Crystal record: CsKAuP (P21/m)

This crystal was derived from CsRbAuP (P21/m) by replacing Rb by K.

Our DFT code relaxed the cell in r2SCAN, with our DFT code's soft PAW datasets, plane waves to 500 eV, Gaussian smearing of 0.02 eV. That geometry also served for the hybrid HSE06 (our DFT code) and RPA@r2SCAN (VASP). A copy was also relaxed with PBEsol (our DFT code).

Computing times, on virtual CPUs of a shared AMD EPYC server
Method | k-points | One run
r2SCAN (our DFT code) | 4×4×4 | 65 s on 1 CPU
PBEsol (our DFT code) | 4×4×4 | 42 s on 1 CPU
r2SCAN+D3(BJ)-ATM (our DFT code) | 4×4×4 | 36 s on 1 CPU
HSE06 (our DFT code) | 2×2×2 | 39 s on 1 CPU
RPA@r2SCAN (VASP) | n/a | not given
One run is the wall time to compute the 8-atom cell from scratch, at fixed geometry with those k-points, plus any analysis of its bands, orbitals and charges, which differs between methods. The RPA's time for a cell covers about twenty starts of its program, on the primitive cell and several k-meshes, which count as one run.

The formation energy's elemental references include orthorhombic P. The RPA's numerical error is about 5 meV per atom in a crystal with a clear gap and 15 in one without, or at times three times that, so it doesn't resolve smaller differences.

The crystal is monoclinic (P21/m). Its primitive cell in extended XYZ format, in Å:
8
Lattice="6.7377 0 0.0821 0 6.4114 0 -2.1229 0 5.8587" pbc="T T T"
P 3.271 4.809 4.757
P 1.344 1.603 1.184
K 2.882 4.809 1.192
K 1.733 1.603 4.749
Cs -0.016 4.809 3.25
Cs 4.631 1.603 2.691
Au 0 3.206 0
Au 0 0 0

Band gap (eV): r2SCAN gives 1.01, HSE06 gives 1.38, PBEsol gives 0.77
Formation energy (eV/atom): r2SCAN gives −0.579, PBEsol gives −0.461, RPA@r2SCAN gives −0.519
Volume per atom (Å³): r2SCAN gives 31.77, PBEsol gives 30.45
Bulk modulus (GPa): PBEsol gives 22
Harmonic-mean electron mass (m_e): r2SCAN gives 0.372
Shear modulus (GPa): PBEsol gives 9
Debye temperature from elasticity (K): PBEsol gives 136

The machine-learned potential MACE-MPA-0 has no result, as it relaxes the crystal to another structure.

At 0 K, r2SCAN finds no imaginary vibration at the zone centre.